Relaxed structures: SrCa2As2

Biaxial strain was applied to SrCa2As2 in the (0001) plane. Positive strain is tensile. Indices refer to the conventional cell of the ordered crystal (P-3m1). The atoms and the rest of the lattice relaxed, so that the only stress is the imposed one.

SrCa2As2 (P-3m1), relaxed in optB88-vdW (CP2K):
{"group": "P-3m1", "cell": {"a": 4.81, "c": 7.613}, "sites": [["As", "2d", "1/3", "2/3", 0.758], ["Ca", "2d", "1/3", "2/3", 0.354], ["Sr", "1a", 0, 0, 0]]}

SrCa2As2 (P-3m1), -2.4% biaxial strain in the (0001) plane, relaxed in r2SCAN (our DFT code):
{"group": "P-3m1", "cell": {"a": 4.695, "c": 7.826}, "sites": [["As", "2d", "1/3", "2/3", 0.7567], ["Ca", "2d", "1/3", "2/3", 0.3575], ["Sr", "1a", 0, 0, 0]]}

SrCa2As2 (P-3m1), -2.4% biaxial strain in the (0001) plane, relaxed in PBEsol (Quantum ESPRESSO):
{"group": "P-3m1", "cell": {"a": 4.666, "c": 7.709}, "sites": [["As", "2d", "1/3", "2/3", 0.7594], ["Ca", "2d", "1/3", "2/3", 0.3568], ["Sr", "1a", 0, 0, 0]]}

SrCa2As2 (P-3m1), -2.4% biaxial strain in the (0001) plane, relaxed in r2SCAN+D3(BJ)-ATM (our DFT code):
{"group": "P-3m1", "cell": {"a": 4.677, "c": 7.765}, "sites": [["As", "2d", "1/3", "2/3", 0.7575], ["Ca", "2d", "1/3", "2/3", 0.3576], ["Sr", "1a", 0, 0, 0]]}

SrCa2As2 (P-3m1), -2.4% biaxial strain in the (0001) plane, relaxed in mBEEF (VASP):
{"group": "P-3m1", "cell": {"a": 4.717, "c": 7.904}, "sites": [["As", "2d", "1/3", "2/3", 0.7566], ["Ca", "2d", "1/3", "2/3", 0.3585], ["Sr", "1a", 0, 0, 0]]}

SrCa2As2 (P-3m1), -2.4% biaxial strain in the (0001) plane, relaxed in optB88-vdW (CP2K):
{"group": "P-3m1", "cell": {"a": 4.694, "c": 7.809}, "sites": [["As", "2d", "1/3", "2/3", 0.7583], ["Ca", "2d", "1/3", "2/3", 0.3578], ["Sr", "1a", 0, 0, 0]]}

SrCa2As2 (P-3m1), -1.2% biaxial strain in the (0001) plane, relaxed in r2SCAN (our DFT code):
{"group": "P-3m1", "cell": {"a": 4.753, "c": 7.733}, "sites": [["As", "2d", "1/3", "2/3", 0.7564], ["Ca", "2d", "1/3", "2/3", 0.3558], ["Sr", "1a", 0, 0, 0]]}

SrCa2As2 (P-3m1), -1.2% biaxial strain in the (0001) plane, relaxed in PBEsol (Quantum ESPRESSO):
{"group": "P-3m1", "cell": {"a": 4.724, "c": 7.604}, "sites": [["As", "2d", "1/3", "2/3", 0.7592], ["Ca", "2d", "1/3", "2/3", 0.3547], ["Sr", "1a", 0, 0, 0]]}

SrCa2As2 (P-3m1), -1.2% biaxial strain in the (0001) plane, relaxed in r2SCAN+D3(BJ)-ATM (our DFT code):
{"group": "P-3m1", "cell": {"a": 4.735, "c": 7.669}, "sites": [["As", "2d", "1/3", "2/3", 0.7572], ["Ca", "2d", "1/3", "2/3", 0.3556], ["Sr", "1a", 0, 0, 0]]}

SrCa2As2 (P-3m1), -1.2% biaxial strain in the (0001) plane, relaxed in mBEEF (VASP):
{"group": "P-3m1", "cell": {"a": 4.775, "c": 7.811}, "sites": [["As", "2d", "1/3", "2/3", 0.7563], ["Ca", "2d", "1/3", "2/3", 0.3563], ["Sr", "1a", 0, 0, 0]]}

SrCa2As2 (P-3m1), -1.2% biaxial strain in the (0001) plane, relaxed in optB88-vdW (CP2K):
{"group": "P-3m1", "cell": {"a": 4.752, "c": 7.714}, "sites": [["As", "2d", "1/3", "2/3", 0.7579], ["Ca", "2d", "1/3", "2/3", 0.3562], ["Sr", "1a", 0, 0, 0]]}

SrCa2As2 (P-3m1), +1.2% biaxial strain in the (0001) plane, relaxed in r2SCAN (our DFT code):
{"group": "P-3m1", "cell": {"a": 4.868, "c": 7.532}, "sites": [["As", "2d", "1/3", "2/3", 0.7567], ["Ca", "2d", "1/3", "2/3", 0.3515], ["Sr", "1a", 0, 0, 0]]}

SrCa2As2 (P-3m1), +1.2% biaxial strain in the (0001) plane, relaxed in PBEsol (Quantum ESPRESSO):
{"group": "P-3m1", "cell": {"a": 4.839, "c": 7.368}, "sites": [["As", "2d", "1/3", "2/3", 0.7603], ["Ca", "2d", "1/3", "2/3", 0.3493], ["Sr", "1a", 0, 0, 0]]}

SrCa2As2 (P-3m1), +1.2% biaxial strain in the (0001) plane, relaxed in r2SCAN+D3(BJ)-ATM (our DFT code):
{"group": "P-3m1", "cell": {"a": 4.85, "c": 7.458}, "sites": [["As", "2d", "1/3", "2/3", 0.7578], ["Ca", "2d", "1/3", "2/3", 0.3508], ["Sr", "1a", 0, 0, 0]]}

SrCa2As2 (P-3m1), +1.2% biaxial strain in the (0001) plane, relaxed in mBEEF (VASP):
{"group": "P-3m1", "cell": {"a": 4.891, "c": 7.621}, "sites": [["As", "2d", "1/3", "2/3", 0.7563], ["Ca", "2d", "1/3", "2/3", 0.3528], ["Sr", "1a", 0, 0, 0]]}

SrCa2As2 (P-3m1), +1.2% biaxial strain in the (0001) plane, relaxed in optB88-vdW (CP2K):
{"group": "P-3m1", "cell": {"a": 4.867, "c": 7.507}, "sites": [["As", "2d", "1/3", "2/3", 0.7584], ["Ca", "2d", "1/3", "2/3", 0.3516], ["Sr", "1a", 0, 0, 0]]}

SrCa2As2 (P-3m1), +2.4% biaxial strain in the (0001) plane, relaxed in r2SCAN (our DFT code):
{"group": "P-3m1", "cell": {"a": 4.926, "c": 7.417}, "sites": [["As", "2d", "1/3", "2/3", 0.7575], ["Ca", "2d", "1/3", "2/3", 0.3487], ["Sr", "1a", 0, 0, 0]]}

SrCa2As2 (P-3m1), +2.4% biaxial strain in the (0001) plane, relaxed in PBEsol (Quantum ESPRESSO):
{"group": "P-3m1", "cell": {"a": 4.896, "c": 7.225}, "sites": [["As", "2d", "1/3", "2/3", 0.7619], ["Ca", "2d", "1/3", "2/3", 0.3456], ["Sr", "1a", 0, 0, 0]]}

SrCa2As2 (P-3m1), +2.4% biaxial strain in the (0001) plane, relaxed in r2SCAN+D3(BJ)-ATM (our DFT code):
{"group": "P-3m1", "cell": {"a": 4.907, "c": 7.334}, "sites": [["As", "2d", "1/3", "2/3", 0.7589], ["Ca", "2d", "1/3", "2/3", 0.3476], ["Sr", "1a", 0, 0, 0]]}

SrCa2As2 (P-3m1), +2.4% biaxial strain in the (0001) plane, relaxed in mBEEF (VASP):
{"group": "P-3m1", "cell": {"a": 4.949, "c": 7.547}, "sites": [["As", "2d", "1/3", "2/3", 0.7564], ["Ca", "2d", "1/3", "2/3", 0.352], ["Sr", "1a", 0, 0, 0]]}

SrCa2As2 (P-3m1), +2.4% biaxial strain in the (0001) plane, relaxed in optB88-vdW (CP2K):
{"group": "P-3m1", "cell": {"a": 4.925, "c": 7.388}, "sites": [["As", "2d", "1/3", "2/3", 0.7593], ["Ca", "2d", "1/3", "2/3", 0.3487], ["Sr", "1a", 0, 0, 0]]}

SrCa2As2 (P-3m1), +2.4% biaxial strain in the (0001) plane, other dimensions held, relaxed in r2SCAN (our DFT code):
{"group": "P-3m1", "cell": {"a": 4.926, "c": 7.636}, "sites": [["As", "2d", "1/3", "2/3", 0.7546], ["Ca", "2d", "1/3", "2/3", 0.3519], ["Sr", "1a", 0, 0, 0]]}

SrCa2As2 (P-3m1), +2.4% biaxial strain in the (0001) plane, other dimensions held, relaxed in PBEsol (Quantum ESPRESSO):
{"group": "P-3m1", "cell": {"a": 4.896, "c": 7.492}, "sites": [["As", "2d", "1/3", "2/3", 0.7578], ["Ca", "2d", "1/3", "2/3", 0.3501], ["Sr", "1a", 0, 0, 0]]}

SrCa2As2 (P-3m1), +2.4% biaxial strain in the (0001) plane, other dimensions held, relaxed in r2SCAN+D3(BJ)-ATM (our DFT code):
{"group": "P-3m1", "cell": {"a": 4.907, "c": 7.568}, "sites": [["As", "2d", "1/3", "2/3", 0.7557], ["Ca", "2d", "1/3", "2/3", 0.3513], ["Sr", "1a", 0, 0, 0]]}

SrCa2As2 (P-3m1), +2.4% biaxial strain in the (0001) plane, other dimensions held, relaxed in mBEEF (VASP):
{"group": "P-3m1", "cell": {"a": 4.949, "c": 7.697}, "sites": [["As", "2d", "1/3", "2/3", 0.7545], ["Ca", "2d", "1/3", "2/3", 0.3522], ["Sr", "1a", 0, 0, 0]]}

SrCa2As2 (P-3m1), +2.4% biaxial strain in the (0001) plane, other dimensions held, relaxed in optB88-vdW (CP2K):
{"group": "P-3m1", "cell": {"a": 4.925, "c": 7.614}, "sites": [["As", "2d", "1/3", "2/3", 0.7563], ["Ca", "2d", "1/3", "2/3", 0.352], ["Sr", "1a", 0, 0, 0]]}
